Relaxed structures: Fe2CoAl

In Fe2CoAl, every Co atom was replaced by Ru, Rh or Ir. Each began in the structure of Fe2CoAl, and the atoms and the lattice relaxed within its symmetry.

Fe2IrAl (P4/mmm), held on the lattice of Fe2CoAl, relaxed in PBEsol (VASP) (doubtful):
{"group": "P4/mmm", "cell": {"a": 2.701, "c": 6.214}, "sites": [["Al", "1c", 0.5, 0.5, 0], ["Fe", "2g", 0, 0, 0.2351], ["Ir", "1d", 0.5, 0.5, 0.5]]}
